Crystal record: Ga3SiCP2N (Pm)

Ga3SiCP2N was modelled from Ga3SiCN3 (Pm) by replacing 66.7% of the N by P in an ordered pattern.

How was it computed?
We optimised the atoms and lattice with plane-wave r2SCAN in VASP, keeping the symmetry. We then ran the hybrid HSE06 (VASP) on the result. For comparison we relaxed it with PBEsol (VASP).

Computing times, on virtual CPUs of a shared Intel Xeon server
Method | k-points | One run
r2SCAN (VASP) | 5×8×4 | 4.9 min on 1 CPU
PBEsol (VASP) | 5×8×4 | 1.8 min on 1 CPU
MS-B86bl (VASP) | 5×8×4 | 4 min on 1 CPU
B3LYP (VASP) | 3×4×3 | 2.1 min on 16 CPUs
HSE06 (VASP) | 3×4×3 | 2.5 min on 16 CPUs
One run is the wall time to compute the 8-atom cell from scratch, at fixed geometry with those k-points, plus any analysis of its bands, orbitals and charges, which differs between methods.

The formation energy's elemental references include diamond-cubic C and orthorhombic P.

What does the calculation predict?
Band gap (eV): r2SCAN gives 0.73, HSE06 gives 1.27, PBEsol gives 0.34
Formation energy (eV/atom): r2SCAN gives −0.255, PBEsol gives −0.186
Volume per atom (Å³): r2SCAN gives 15.01, PBEsol gives 14.91
Bulk modulus (GPa): r2SCAN gives 133, PBEsol gives 129

In r2SCAN the gap is indirect; the valence edge is mainly P p. The hybrid B3LYP in the program VASP disagrees on the band gap, giving 1.79 eV.

What is known of its stability?
At 0 K, PBEsol finds no imaginary vibration at the zone centre. Its r2SCAN energy of mixing from Ga3SiCN3 and Ga3SiCP3 in the Pm structure is +88 meV/atom.

Where are the atoms?
data_Ga3SiCP2N
_symmetry_space_group_name_H-M 'Pm'
_symmetry_Int_Tables_number 6
_cell_length_a 5.773
_cell_length_b 3.415
_cell_length_c 6.093
_cell_angle_alpha 90
_cell_angle_beta 90.08
_cell_angle_gamma 90
loop_
_atom_site_label
_atom_site_fract_x
_atom_site_fract_y
_atom_site_fract_z
C1 0.1202 0 0.6707
N1 0.6241 0 0.9898
P1 0.6446 0.5 0.5037
P2 0.1254 0.5 0.1796
Si1 0.0315 0.5 0.5398
Ga1 0.9679 0 0.9729
Ga2 0.4724 0 0.6983
Ga3 0.5287 0.5 0.1364